Relaxed structures: TiTaRu4Al2

One point defect at a time was put into TiTaRu4Al2: Al vacancy (site 2 of 2); Ti vacancy. The perfect cell has 32 atoms. Its lattice was held, and the atoms relaxed.

TiTaRu4Al2 (P4/mmm), relaxed in PBEsol (GPAW):
{"group": "P4/mmm", "cell": {"a": 4.3, "c": 6.078}, "sites": [["Al", "1b", 0, 0, 0.5], ["Al", "1c", 0.5, 0.5, 0], ["Ru", "4i", 0, 0.5, 0.2524], ["Ta", "1a", 0, 0, 0], ["Ti", "1d", 0.5, 0.5, 0.5]]}

A neutral Al vacancy (site 2 of 2) in TiTaRu4Al2 (P4/mmm), 32-atom cell, relaxed in r2SCAN (VASP):
{"group": "I4/mmm", "cell": {"a": 8.636, "c": 12.207}, "sites": [["Al", "2a", 0, 0, 0], ["Al", "4c", 0, 0.5, 0], ["Al", "8f", 0.25, 0.25, 0.25], ["Ru", "16n", 0, 0.2497, 0.1256], ["Ru", "16n", 0, 0.2514, 0.373], ["Ta", "8h", 0.2472, 0.2472, 0.5], ["Ti", "4d", 0, 0.5, 0.25], ["Ti", "4e", 0, 0, 0.2509]]}

A neutral Al vacancy (site 2 of 2) in TiTaRu4Al2 (P4/mmm), 32-atom cell, relaxed in PBEsol (GPAW):
{"group": "I4/mmm", "cell": {"a": 8.6, "c": 12.156}, "sites": [["Al", "2a", 0, 0, 0], ["Al", "4c", 0, 0.5, 0], ["Al", "8f", 0.25, 0.25, 0.25], ["Ru", "16n", 0, 0.2498, 0.1258], ["Ru", "16n", 0, 0.2503, 0.3734], ["Ta", "8h", 0.2469, 0.2469, 0.5], ["Ti", "4d", 0, 0.5, 0.25], ["Ti", "4e", 0, 0, 0.2515]]}

A neutral Ti vacancy in TiTaRu4Al2 (P4/mmm), 32-atom cell, relaxed in r2SCAN (VASP):
{"group": "I4/mmm", "cell": {"a": 8.636, "c": 12.207}, "sites": [["Al", "4d", 0, 0.5, 0.25], ["Al", "4e", 0, 0, 0.251], ["Al", "8h", 0.25, 0.25, 0], ["Ru", "16n", 0, 0.2472, 0.3782], ["Ru", "16n", 0, 0.2488, 0.1236], ["Ta", "8f", 0.25, 0.25, 0.25], ["Ti", "2a", 0, 0, 0], ["Ti", "4c", 0, 0.5, 0]]}

A neutral Ti vacancy in TiTaRu4Al2 (P4/mmm), 32-atom cell, relaxed in PBEsol (GPAW):
{"group": "I4/mmm", "cell": {"a": 8.6, "c": 12.156}, "sites": [["Al", "4d", 0, 0.5, 0.25], ["Al", "4e", 0, 0, 0.2514], ["Al", "8h", 0.2496, 0.2496, 0.5], ["Ru", "16n", 0, 0.2472, 0.3782], ["Ru", "16n", 0, 0.2487, 0.1234], ["Ta", "8f", 0.25, 0.25, 0.25], ["Ti", "2a", 0, 0, 0], ["Ti", "4c", 0, 0.5, 0]]}
